Trigonal FeCoNi4 from first principles

The starting structure is that of Ni (Fm-3m), with 1/6 of the Ni replaced by Co and 1/6 of the Ni replaced by Fe in one ordered arrangement.

How was it computed?
Structure relaxed by r2SCAN in our DFT code. Relaxed separately: PBEsol (our DFT code) and the machine-learned potential PET-OMat-S.

Computing times, on virtual CPUs of a shared AMD EPYC server
Method | k-points | One run
r2SCAN (our DFT code) | 18×18×3 | 97 s on 2 CPUs
r2SCAN (VASP) | 18×18×3 | not given
PBEsol (our DFT code) | 18×18×3 | 82 s on 1 CPU
OFR2 (VASP) | 18×18×3 | not given
r2SCAN+rVV10 (our DFT code) | 18×18×3 | 1.9 min on 1 CPU
HSE06 (our DFT code) | 17×17×3 | 1.7 min on 16 CPUs
PET-OMat-S | n/a | under 1 s on 1 CPU
One run is the wall time to compute the 6-atom cell from scratch, at fixed geometry with those k-points, plus any analysis of its bands, orbitals and charges, which differs between methods.

r2SCAN tends to overstate a metal's moments. The density of states is a broadened average over interpolated bands, and can be 20% or more from the value at the Fermi level itself. Bulk FeCoNi4 was computed with parallel spins. At its relaxed geometry under PBEsol, the lower of two antiparallel starts ends about 30 meV per magnetic atom higher, and no other order was tried. The k-mesh alone can make changes of about 3% in the density of states, so its trend here is hardly resolved.

What does the calculation predict?
Formation energy (eV/atom): r2SCAN gives 0.005, PBEsol gives 0.012, PET-OMat-S gives 0.006
Bulk modulus (GPa): PBEsol gives 220, PET-OMat-S gives 178
Density of states within 0.4 eV of E_F (states/eV per atom): r2SCAN gives 1.02, PBEsol gives 1.35
Shear modulus (GPa): PBEsol gives 92, PET-OMat-S gives 76

The hybrid HSE06 in our DFT code disagrees on the density of states within 0.4 eV of E_F, giving 0.39 states/eV per atom.

What is known of its stability?
At 0 K, PBEsol finds no imaginary vibration at the zone centre.

Where are the atoms?
The crystal is trigonal (P3m1). Its primitive cell in extended XYZ format, in Å:
6
Lattice="2.4732 0 0 -1.2366 2.1419 0 0 0 12.2233" pbc="T T T"
Fe 0 1.428 8.116
Co 1.237 0.714 10.248
Ni 0 0 0.029
Ni 0 1.428 2.047
Ni 1.237 0.714 4.045
Ni 0 0 6.074